Relaxed structures: HfZr2Ti3N6

One point defect at a time was put into HfZr2Ti3N6: Ti vacancy (site 1 of 2); Ti vacancy (site 2 of 2); C interstitial. The perfect cell has 24 atoms. Its lattice was held, and the atoms relaxed.

A neutral Ti vacancy (site 1 of 2) in HfZr2Ti3N6 (P2/m), 24-atom cell, relaxed in r2SCAN:
23
Lattice="-5.415 3.1341 0.0046 5.415 3.1341 -0.0046 0.0186 3.1341 -7.6638" pbc="T T T"
Ti 0.015 4.701 -7.599
N 1.85 4.701 -6.407
N 4.513 6.248 -6.4
N -0.902 6.289 -6.395
N 1.827 7.835 -6.415
Ti -1.786 4.701 -5.172
Zr 0.941 3.15 -5.059
Ti 3.618 4.701 -5.091
Zr 0.941 6.252 -5.059
N -2.629 3.231 -3.916
N -0.105 4.701 -3.915
N -2.629 6.171 -3.916
N 0.017 1.567 -3.82
Zr -0.892 3.136 -2.553
Ti -3.602 4.701 -2.565
Zr -0.892 6.266 -2.553
N -1.825 4.701 -1.259
N -1.705 1.567 -1.168
N 0.85 3.039 -1.179
N -4.565 3.229 -1.174
Hf -2.737 3.117 -0.052
Hf 2.678 3.151 -0.056
Ti 0.005 4.701 -0.009

A neutral Ti vacancy (site 1 of 2) in HfZr2Ti3N6 (P2/m), 24-atom cell, relaxed in PBEsol:
23
Lattice="-5.3783 3.1132 0.0038 5.3783 3.1132 -0.0038 0.0174 3.1132 -7.612" pbc="T T T"
Ti 0.015 4.67 -7.544
N 1.837 4.67 -6.359
N -0.895 6.248 -6.351
N 4.483 6.205 -6.355
N 1.809 7.783 -6.369
Ti -1.776 4.67 -5.139
Ti 3.593 4.67 -5.058
Zr 0.931 3.128 -5.03
Zr 0.931 6.211 -5.03
N -2.617 3.205 -3.883
N -0.102 4.67 -3.885
N -2.617 6.135 -3.883
N 0.016 1.557 -3.794
Zr -0.887 3.115 -2.535
Ti -3.579 4.67 -2.546
Zr -0.887 6.225 -2.535
N -1.81 4.67 -1.254
N -1.694 1.557 -1.168
N 0.847 3.024 -1.18
N -4.531 3.203 -1.176
Hf 2.663 3.13 -0.051
Hf -2.715 3.097 -0.047
Ti 0.006 4.67 -0.009

A neutral Ti vacancy (site 2 of 2) in HfZr2Ti3N6 (P2/m), 24-atom cell, relaxed in r2SCAN:
{"group": "C2/m", "cell": {"a": 10.83, "b": 6.268, "c": 9.369, "beta": 125.12}, "sites": [["Hf", "4e", 0.25, 0.25, 0], ["N", "4h", 0, 0.253, 0.5], ["N", "4i", 0.0865, 0.5, 0.8379], ["N", "4i", 0.0911, 0, 0.8261], ["N", "4i", 0.2489, 0.5, 0.5001], ["N", "8j", 0.1789, 0.2651, 0.1764], ["Ti", "2b", 0, 0.5, 0], ["Ti", "4i", 0.1623, 0, 0.6583], ["Ti", "4i", 0.1685, 0.5, 0.6683], ["Zr", "8j", 0.0826, 0.2472, 0.3262]]}

A neutral Ti vacancy (site 2 of 2) in HfZr2Ti3N6 (P2/m), 24-atom cell, relaxed in PBEsol:
{"group": "C2/m", "cell": {"a": 10.757, "b": 6.226, "c": 9.307, "beta": 125.13}, "sites": [["Hf", "4e", 0.25, 0.25, 0], ["N", "4h", 0, 0.2532, 0.5], ["N", "4i", 0.086, 0.5, 0.8374], ["N", "4i", 0.0907, 0, 0.8262], ["N", "4i", 0.2488, 0.5, 0.5004], ["N", "8j", 0.178, 0.2643, 0.1757], ["Ti", "2b", 0, 0.5, 0], ["Ti", "4i", 0.1621, 0, 0.6577], ["Ti", "4i", 0.1683, 0.5, 0.668], ["Zr", "8j", 0.0825, 0.2473, 0.3267]]}

A neutral C interstitial in HfZr2Ti3N6 (P2/m), 24-atom cell, relaxed in r2SCAN:
25
Lattice="-5.415 3.1341 0.0046 5.415 3.1341 -0.0046 0.0186 3.1341 -7.6638" pbc="T T T"
Hf 2.76 6.268 -7.625
N 4.593 6.268 -6.498
N 1.831 4.692 -6.434
N -0.833 6.268 -6.433
N 1.831 7.845 -6.434
Ti 3.679 4.532 -5.182
Ti -1.736 4.87 -5.178
Zr 0.913 3.134 -5.113
Zr 0.986 6.268 -5.058
N 3.153 6.268 -4.467
N -0.003 1.574 -3.829
N 2.696 3.134 -3.811
N -0.003 4.695 -3.829
C 2.365 6.268 -3.339
Zr -0.984 3.134 -2.594
Zr -0.909 6.268 -2.55
Ti 1.742 4.567 -2.461
Ti -3.673 4.836 -2.456
N -1.816 1.551 -1.216
N -4.549 3.134 -1.192
N 0.828 3.134 -1.185
N -1.816 4.717 -1.216
Ti 0.007 1.596 -0.014
Hf -2.73 3.134 -0.012
Ti 0.007 4.672 -0.014

A neutral C interstitial in HfZr2Ti3N6 (P2/m), 24-atom cell, relaxed in PBEsol:
25
Lattice="-5.3783 3.1132 0.0038 5.3783 3.1132 -0.0038 0.0174 3.1132 -7.612" pbc="T T T"
Hf 2.737 6.226 -7.575
N -3.562 4.682 -6.38
N 1.816 4.658 -6.384
N -0.827 6.226 -6.393
N 4.56 6.226 -6.446
Zr 0.904 3.113 -5.078
Ti 3.655 4.498 -5.145
Ti -1.723 4.841 -5.141
Zr 0.971 6.226 -5.034
N 3.134 6.226 -4.441
N 2.676 3.113 -3.784
N -0.004 4.666 -3.803
N 5.374 4.674 -3.807
C -3.025 3.113 -3.319
Zr -0.968 3.113 -2.569
Zr -0.904 6.226 -2.532
Ti 1.72 4.536 -2.437
Ti -3.659 4.804 -2.433
N -4.516 3.113 -1.193
N 0.822 3.113 -1.175
N -1.802 4.687 -1.215
N 3.577 4.653 -1.218
Ti 0.009 1.585 -0.015
Hf -2.707 3.113 -0.011
Ti 0.009 4.642 -0.015
